Ti3Fe4Al4 (Immm)

The starting structure is that of Hf3Ni4Ge4 (Immm), with Ni replaced by Fe, Hf replaced by Ti, and Ge replaced by Al.

VASP relaxed the atoms and the lattice in PBE, with PBE PAW potentials (Al, Ti_pv, Fe_pv), a 520 eV cutoff, Gaussian smearing of 0.1 eV and 7×7×7 k-points along the computed cell's own vectors. The spins are collinear and spin–orbit coupling is left out, so no moment has an orbital part. An atom's moment is the part within a sphere round it, so the atoms' moments needn't add up to the cell's. In a test, a search of spin orders like the one below ended with antiparallel spins for three in four known antiferromagnets, and with parallel ones for seven in eight ferromagnets.

Computing times, on virtual CPUs of a shared Intel Xeon server
Method | k-points | Work | Runs | Total CPU time
PBE (VASP) | 7×7×7 | 1 cell of 11 atoms, relaxed | 7 | 8.1 h
A total includes any relaxation, mostly from another method's geometry, and further runs for band edges, spin states, other properties or references, whose cells and meshes can differ.

A machine-learned potential finds that the relaxed structure, once disturbed, distorts and gains about 130 meV per atom or more. The PBE formation energy is against the pure elements, each relaxed by the same method, and has no fitted corrections. In a test on known compounds, such values lay typically 0.05 eV per atom from measured enthalpies, and over 0.18 in one case of ten. It doesn't show whether the crystal is stable against other compounds.

The crystal is orthorhombic, Immm (No. 71), with a = 4.102 Å, b = 5.692 Å, c = 13.276 Å. These and the sites are of the conventional cell, and the computed one has 11 atoms.

Element | Site | Position | Spin moment in PBE (μB)
Al | 4i | 0, 0, 0.3043 | 0.00
Al | 4g | 0, 0.2166, 0 | 0.00
Ti | 4j | 1/2, 0, 0.1481 | −0.02
Ti | 2c | 0, 0, 1/2 | 0.02
Fe | 8l | 0, 0.2788, 0.1733 | 0.04

Net spin moment of the 11-atom cell: PBE gives 0.15 μB
Formation energy: PBE gives −0.162 eV/atom
Volume: PBE gives 14.09 Å³ per atom

In PBE the state given has no atom with a moment of 0.1 μB or more, and no gap or one of under 0.1 eV. Its spins started with sizes of 3 μB on Fe. The crystal was first relaxed from a start with parallel spins, and two other patterns of signs were then tried at that geometry. The first state is the one given. The nearest other had no atom with a moment of 0.1 μB or more, with a net moment of 0.00 μB for this cell, and lay within 1 meV per atom of Fe of it, above or below. So small a difference leaves the true order open. The relaxation kept the symmetry of the atoms and their starting spins. Any distortions of under 0.02 Å were then averaged out.